Relaxed structures: HfZrS4

Biaxial strain was applied to HfZrS4 in the (0001) plane. Positive strain is tensile. The atoms and the rest of the lattice relaxed, so that the only stress is the imposed one.

HfZrS4 (P-3m1), -2.4% biaxial strain in the (0001) plane, relaxed in PBE+D3(BJ) (VASP):
{"group": "P-3m1", "cell": {"a": 3.53, "c": 23.136}, "sites": [["Hf", "2c", 0, 0, 0.1252], ["S", "2d", "1/3", "2/3", 0.1894], ["S", "2d", "1/3", "2/3", 0.4405], ["S", "2d", "1/3", "2/3", 0.69], ["S", "2d", "1/3", "2/3", 0.939], ["Zr", "2c", 0, 0, 0.3752]]}

HfZrS4 (P-3m1), -1.2% biaxial strain in the (0001) plane, relaxed in PBE+D3(BJ) (VASP):
{"group": "P-3m1", "cell": {"a": 3.573, "c": 23.045}, "sites": [["Hf", "2c", 0, 0, 0.1252], ["S", "2d", "1/3", "2/3", 0.1888], ["S", "2d", "1/3", "2/3", 0.4398], ["S", "2d", "1/3", "2/3", 0.6894], ["S", "2d", "1/3", "2/3", 0.9384], ["Zr", "2c", 0, 0, 0.3752]]}

HfZrS4 (P-3m1), +1.2% biaxial strain in the (0001) plane, relaxed in PBE+D3(BJ) (VASP):
{"group": "P-3m1", "cell": {"a": 3.66, "c": 22.83}, "sites": [["Hf", "2c", 0, 0, 0.1252], ["S", "2d", "1/3", "2/3", 0.1876], ["S", "2d", "1/3", "2/3", 0.4387], ["S", "2d", "1/3", "2/3", 0.6883], ["S", "2d", "1/3", "2/3", 0.9373], ["Zr", "2c", 0, 0, 0.3752]]}

HfZrS4 (P-3m1), +2.4% biaxial strain in the (0001) plane, relaxed in PBE+D3(BJ) (VASP):
{"group": "P-3m1", "cell": {"a": 3.703, "c": 22.71}, "sites": [["Hf", "2c", 0, 0, 0.1252], ["S", "2d", "1/3", "2/3", 0.187], ["S", "2d", "1/3", "2/3", 0.4381], ["S", "2d", "1/3", "2/3", 0.6877], ["S", "2d", "1/3", "2/3", 0.9367], ["Zr", "2c", 0, 0, 0.3752]]}

HfZrS4 (P-3m1), +2.4% biaxial strain in the (0001) plane, other dimensions held, relaxed in PBE+D3(BJ) (VASP):
{"group": "P-3m1", "cell": {"a": 3.703, "c": 22.92}, "sites": [["Hf", "2c", 0, 0, 0.1252], ["S", "2d", "1/3", "2/3", 0.1866], ["S", "2d", "1/3", "2/3", 0.4376], ["S", "2d", "1/3", "2/3", 0.6872], ["S", "2d", "1/3", "2/3", 0.9362], ["Zr", "2c", 0, 0, 0.3752]]}
